Relaxed structures: FeCoNiAl

One point defect at a time was put into FeCoNiAl: Co-on-Al antisite; Co vacancy; Al-on-Ni antisite. The perfect cell has 32 atoms. Its lattice was held, and the atoms relaxed.

A neutral Co-on-Al antisite in FeCoNiAl (F-43m), 32-atom cell, spin-polarized, relaxed in r2SCAN:
{"group": "F-43m", "cell": {"a": 11.436}, "sites": [["Al", "4c", 0.25, 0.25, 0.25], ["Al", "24f", 0, 0, 0.2494], ["Co", "4d", 0.25, 0.25, 0.75], ["Co", "16e", 0.1258, 0.1258, 0.1258], ["Co", "16e", 0.1262, 0.1262, 0.6262], ["Fe", "4a", 0, 0, 0], ["Fe", "4b", 0, 0, 0.5], ["Fe", "24g", 0.0048, 0.25, 0.75], ["Ni", "16e", 0.1215, 0.1215, 0.8785], ["Ni", "16e", 0.1245, 0.1245, 0.3755]]}

A neutral Co-on-Al antisite in FeCoNiAl (F-43m), 32-atom cell, spin-polarized, relaxed in PBEsol:
{"group": "F-43m", "cell": {"a": 11.307}, "sites": [["Al", "4c", 0.25, 0.25, 0.25], ["Al", "24f", 0, 0, 0.2507], ["Co", "4d", 0.25, 0.25, 0.75], ["Co", "16e", 0.1254, 0.1254, 0.1254], ["Co", "16e", 0.1264, 0.1264, 0.6264], ["Fe", "4a", 0, 0, 0], ["Fe", "4b", 0, 0, 0.5], ["Fe", "24g", 0.0043, 0.25, 0.75], ["Ni", "16e", 0.1228, 0.1228, 0.8772], ["Ni", "16e", 0.1254, 0.1254, 0.3746]]}

A neutral Co vacancy in FeCoNiAl (F-43m), 32-atom cell, spin-polarized, relaxed in r2SCAN:
{"group": "F-43m", "cell": {"a": 11.436}, "sites": [["Al", "16e", 0.1248, 0.1248, 0.3752], ["Al", "16e", 0.1298, 0.1298, 0.8702], ["Co", "4c", 0.25, 0.25, 0.25], ["Co", "24f", 0, 0, 0.2494], ["Fe", "16e", 0.1245, 0.1245, 0.1245], ["Fe", "16e", 0.1262, 0.1262, 0.6262], ["Ni", "4a", 0, 0, 0], ["Ni", "4b", 0, 0, 0.5], ["Ni", "24g", 0.0031, 0.25, 0.25]]}

A neutral Co vacancy in FeCoNiAl (F-43m), 32-atom cell, spin-polarized, relaxed in PBEsol:
{"group": "F-43m", "cell": {"a": 11.307}, "sites": [["Al", "16e", 0.1244, 0.1244, 0.3756], ["Al", "16e", 0.1325, 0.1325, 0.8675], ["Co", "4c", 0.25, 0.25, 0.25], ["Co", "24f", 0, 0, 0.2482], ["Fe", "16e", 0.1241, 0.1241, 0.1241], ["Fe", "16e", 0.125, 0.125, 0.625], ["Ni", "4a", 0, 0, 0], ["Ni", "4b", 0, 0, 0.5], ["Ni", "24g", 0.0045, 0.25, 0.25]]}

A neutral Al-on-Ni antisite in FeCoNiAl (F-43m), 32-atom cell, spin-polarized, relaxed in r2SCAN:
{"group": "F-43m", "cell": {"a": 11.436}, "sites": [["Al", "4a", 0, 0, 0], ["Al", "16e", 0.1251, 0.1251, 0.3749], ["Al", "16e", 0.1295, 0.1295, 0.8705], ["Co", "4c", 0.25, 0.25, 0.25], ["Co", "4d", 0.25, 0.25, 0.75], ["Co", "24f", 0, 0, 0.2482], ["Fe", "16e", 0.1245, 0.1245, 0.6245], ["Fe", "16e", 0.1259, 0.1259, 0.1259], ["Ni", "4b", 0, 0, 0.5], ["Ni", "24g", 0.0003, 0.25, 0.25]]}

A neutral Al-on-Ni antisite in FeCoNiAl (F-43m), 32-atom cell, spin-polarized, relaxed in PBEsol:
{"group": "F-43m", "cell": {"a": 11.307}, "sites": [["Al", "4a", 0, 0, 0], ["Al", "16e", 0.1249, 0.1249, 0.3751], ["Al", "16e", 0.1301, 0.1301, 0.8699], ["Co", "4c", 0.25, 0.25, 0.25], ["Co", "4d", 0.25, 0.25, 0.75], ["Co", "24f", 0, 0, 0.2472], ["Fe", "16e", 0.1242, 0.1242, 0.6242], ["Fe", "16e", 0.1258, 0.1258, 0.1258], ["Ni", "4b", 0, 0, 0.5], ["Ni", "24g", 0.0005, 0.25, 0.25]]}
